Relaxed structures: W2MoSi6

In W2MoSi6, one Si atom in 30 (next to 2 Mo, 5 Si and 3 W) was replaced by Ni, As or Bi. All runs used one cell of 45 atoms, in which the atoms and the lattice relaxed.

Ni substituting for Si (next to 2 Mo, 5 Si and 3 W) in W2MoSi6 (C2/m), 1 in 30, relaxed in r2SCAN:
45
Lattice="-3.1969 7.8565 0 -1.5984 3.9283 7.989 9.5963 0.0019 0" pbc="T T T"
Mo 4.789 0.008 0
W 7.995 0.089 0
Si 1.609 2.626 0
Si 7.995 2.637 0
Si 4.791 2.748 0
Si -1.623 5.228 0
Si 1.637 5.225 0
Ni 4.798 5.312 0
W -1.591 7.855 0
Si 3.281 6.519 1.512
Si 6.309 6.517 1.513
Si 0.01 1.297 1.606
Si 3.215 1.301 1.594
Si 6.374 1.306 1.597
W 0.002 3.928 1.604
Mo 3.169 3.905 1.626
W 6.418 3.917 1.621
Si 0.013 6.555 1.592
Si 1.603 2.622 3.204
Si 4.798 2.626 3.204
Si 7.999 2.619 3.212
Si -1.6 5.234 3.184
Si 1.613 5.229 3.199
Si 4.787 5.221 3.162
W -1.6 7.857 3.195
Mo 1.602 7.854 3.191
W 4.804 7.857 3.204
W -0.002 3.929 4.794
Mo 3.2 3.926 4.798
W 6.403 3.929 4.785
Si 6.401 6.547 4.777
Si 0.004 6.55 4.785
Si 3.2 6.555 4.785
Si 3.189 9.149 4.827
Si -3.199 9.162 4.805
Si 0.014 9.157 4.79
Si -1.588 5.225 6.383
Si 1.617 5.229 6.395
Si 4.775 5.234 6.392
Mo 1.571 7.833 6.363
W 4.82 7.845 6.368
W -1.596 7.857 6.385
Si -1.585 10.483 6.397
Si 1.682 10.447 6.477
Si 4.71 10.445 6.476

Ni substituting for Si (next to 2 Mo, 5 Si and 3 W) in W2MoSi6 (C2/m), 1 in 30, relaxed in PBEsol:
45
Lattice="-3.1872 7.8643 0 -1.5936 3.9321 7.965 9.5674 0.0019 0" pbc="T T T"
Mo 4.775 0.007 0
W 7.971 0.086 0
Si 1.605 2.628 0
Si 7.971 2.638 0
Si 4.775 2.756 0
Si -1.615 5.235 0
Si 1.631 5.231 0
Ni 4.784 5.315 0
W -1.585 7.863 0
Si 3.27 6.52 1.507
Si 6.289 6.519 1.508
Si 0.01 1.3 1.6
Si 3.207 1.306 1.588
Si 6.352 1.309 1.591
W 0.003 3.932 1.599
Mo 3.158 3.91 1.622
W 6.4 3.921 1.618
Si 0.015 6.561 1.588
Si 1.6 2.623 3.195
Si 4.782 2.628 3.195
Si 7.974 2.618 3.202
Si -1.596 5.242 3.173
Si 1.61 5.237 3.189
Si 4.771 5.227 3.157
W -1.595 7.865 3.185
Mo 1.597 7.862 3.181
W 4.79 7.865 3.194
W -0.002 3.933 4.78
Mo 3.191 3.93 4.784
W 6.383 3.933 4.771
Si 0.007 6.555 4.77
Si 3.189 6.56 4.77
Si 6.381 6.551 4.763
Si -3.189 9.174 4.792
Si 0.016 9.169 4.776
Si 3.178 9.159 4.808
Mo 1.565 7.842 6.343
W 4.806 7.853 6.347
Si -1.584 5.232 6.365
Si 1.614 5.238 6.377
Si 4.758 5.241 6.374
W -1.591 7.864 6.366
Si -1.579 10.493 6.377
Si 1.677 10.453 6.458
Si 4.696 10.451 6.457

As substituting for Si (next to 2 Mo, 5 Si and 3 W) in W2MoSi6 (C2/m), 1 in 30, relaxed in r2SCAN:
45
Lattice="-3.2164 7.8137 0 -1.6082 3.9069 8.0364 9.6498 -0.0002 0" pbc="T T T"
W 8.04 0.012 0
Si 1.613 2.617 0
Si 4.824 2.559 0
Si 8.041 2.617 0
Si -1.591 5.194 0
Si 1.594 5.189 0
As 4.818 5.195 0
W -1.608 7.812 0
Mo 1.61 7.803 0
Si 0.002 1.293 1.604
Si 3.213 1.286 1.613
Si 6.436 1.29 1.609
W 0.002 3.904 1.61
Mo 3.217 3.907 1.606
W 6.43 3.907 1.608
Si 0.004 6.525 1.609
Si 3.177 6.549 1.646
Si 6.468 6.545 1.643
Si 1.612 2.616 3.217
Si 4.821 2.621 3.214
Si 8.043 2.613 3.216
Si -1.599 5.192 3.217
Si 1.606 5.193 3.212
Si 4.819 5.194 3.228
W -1.603 7.815 3.219
Mo 1.603 7.818 3.22
W 4.825 7.809 3.213
W 0.006 3.908 4.817
Mo 3.212 3.912 4.817
W 6.433 3.902 4.823
Si 0.004 6.522 4.819
Si 3.212 6.528 4.822
Si 6.435 6.52 4.82
Si -3.207 9.099 4.819
Si -0.002 9.1 4.824
Si 3.211 9.101 4.808
Si -1.606 5.199 6.432
Si 1.605 5.193 6.424
Si 4.828 5.197 6.427
W -1.606 7.811 6.427
Mo 1.609 7.814 6.43
W 4.822 7.814 6.428
Si -1.604 10.432 6.428
Si 1.569 10.456 6.391
Si 4.859 10.452 6.394

As substituting for Si (next to 2 Mo, 5 Si and 3 W) in W2MoSi6 (C2/m), 1 in 30, relaxed in PBEsol:
45
Lattice="-3.2055 7.8242 0 -1.6027 3.9121 8.0111 9.6158 -0.0007 0" pbc="T T T"
W 8.011 0.011 0
Si 1.609 2.618 0
Si 4.805 2.564 0
Si 8.012 2.616 0
Si -1.588 5.204 0
Si 1.592 5.2 0
As 4.799 5.205 0
W -1.602 7.822 0
Mo 1.604 7.815 0
Si 0.003 1.297 1.6
Si 3.204 1.29 1.607
Si 6.41 1.293 1.605
W 0.003 3.91 1.604
Mo 3.205 3.912 1.601
W 6.407 3.911 1.604
Si 0.006 6.532 1.604
Si 6.442 6.549 1.635
Si 3.166 6.554 1.638
Si 1.608 2.617 3.206
Si 4.802 2.621 3.204
Si 8.014 2.614 3.206
Si -1.594 5.202 3.207
Si 1.602 5.203 3.203
Si 4.8 5.203 3.216
W -1.597 7.826 3.21
Mo 1.598 7.828 3.21
W 4.807 7.819 3.204
W 0.006 3.913 4.802
Mo 3.2 3.916 4.801
W 6.41 3.906 4.807
Si 0.006 6.529 4.805
Si 3.199 6.533 4.807
Si 6.411 6.526 4.805
Si -3.196 9.114 4.804
Si -0.001 9.115 4.809
Si 3.197 9.115 4.795
Si -1.6 5.209 6.411
Si 1.601 5.202 6.404
Si 4.808 5.205 6.406
W -1.6 7.822 6.407
Mo 1.603 7.824 6.41
W 4.804 7.823 6.408
Si -1.597 10.444 6.407
Si 1.563 10.466 6.373
Si 4.839 10.461 6.376

Bi substituting for Si (next to 2 Mo, 5 Si and 3 W) in W2MoSi6 (C2/m), 1 in 30, relaxed in r2SCAN:
45
Lattice="-3.2336 7.8652 0 -1.6168 3.9326 8.0803 9.7019 -0.0001 0" pbc="T T T"
W 8.091 0.103 0
Si 4.854 2.536 0
Si 1.616 2.629 0
Si 8.092 2.649 0
Si -1.595 5.217 0
Si 1.595 5.213 0
Bi 4.83 5.274 0
W -1.615 7.86 0
Mo 1.614 7.856 0
Si 0.004 1.311 1.616
Si 3.223 1.289 1.629
Si 6.479 1.303 1.627
W 0.006 3.935 1.621
Si 0.003 6.569 1.615
Mo 3.186 3.889 1.667
W 6.512 3.892 1.671
Si 3.142 6.631 1.711
Si 6.553 6.62 1.7
Si 1.614 2.627 3.241
Si 4.846 2.632 3.236
Si 8.096 2.621 3.24
Si -1.595 5.219 3.24
Si 1.602 5.226 3.232
Si 4.847 5.218 3.25
W -1.605 7.867 3.246
Mo 1.601 7.874 3.243
W 4.856 7.856 3.232
W 0.012 3.935 4.834
Mo 3.218 3.942 4.837
W 6.473 3.924 4.848
Si -0.003 6.559 4.839
Si 3.229 6.565 4.844
Si 6.479 6.554 4.841
Si -3.211 9.151 4.84
Si -0.015 9.159 4.848
Si 3.23 9.151 4.831
Mo 1.569 7.821 6.413
W 4.895 7.825 6.409
Si 1.525 10.564 6.369
Si 4.936 10.552 6.381
Si -1.612 5.244 6.465
Si 1.606 5.222 6.451
Si 4.862 5.236 6.453
W -1.61 7.867 6.459
Si -1.614 10.502 6.466

Bi substituting for Si (next to 2 Mo, 5 Si and 3 W) in W2MoSi6 (C2/m), 1 in 30, relaxed in PBEsol:
45
Lattice="-3.2219 7.8755 0 -1.611 3.9378 8.0539 9.6663 -0.0002 0" pbc="T T T"
W 8.06 0.102 0
Si 4.833 2.541 0
Si 1.613 2.631 0
Si 8.061 2.649 0
Si -1.591 5.228 0
Si 1.592 5.224 0
Bi 4.811 5.28 0
W -1.609 7.871 0
Mo 1.608 7.867 0
Si 0.005 1.315 1.61
Si 3.213 1.294 1.623
Si 6.453 1.307 1.623
W 0.007 3.94 1.616
Si 0.004 6.576 1.609
Mo 3.173 3.893 1.663
W 6.488 3.897 1.667
Si 3.13 6.637 1.703
Si 6.526 6.624 1.692
Si 1.609 2.627 3.231
Si 4.826 2.632 3.226
Si 8.066 2.62 3.23
Si -1.588 5.228 3.23
Si 1.598 5.236 3.223
Si 4.827 5.228 3.237
W -1.598 7.878 3.236
Mo 1.594 7.885 3.234
W 4.838 7.866 3.222
W 0.013 3.94 4.818
Mo 3.205 3.947 4.82
W 6.448 3.928 4.832
Si -0.002 6.565 4.823
Si 3.215 6.57 4.828
Si 6.455 6.558 4.824
Si -3.199 9.166 4.824
Si -0.013 9.174 4.831
Si 3.216 9.165 4.817
Si 1.602 5.232 6.431
Si 4.842 5.244 6.431
Si -1.606 5.253 6.444
Mo 1.562 7.831 6.391
W 4.877 7.834 6.387
W -1.604 7.878 6.438
Si -1.607 10.513 6.445
Si 1.519 10.575 6.351
Si 4.915 10.562 6.362
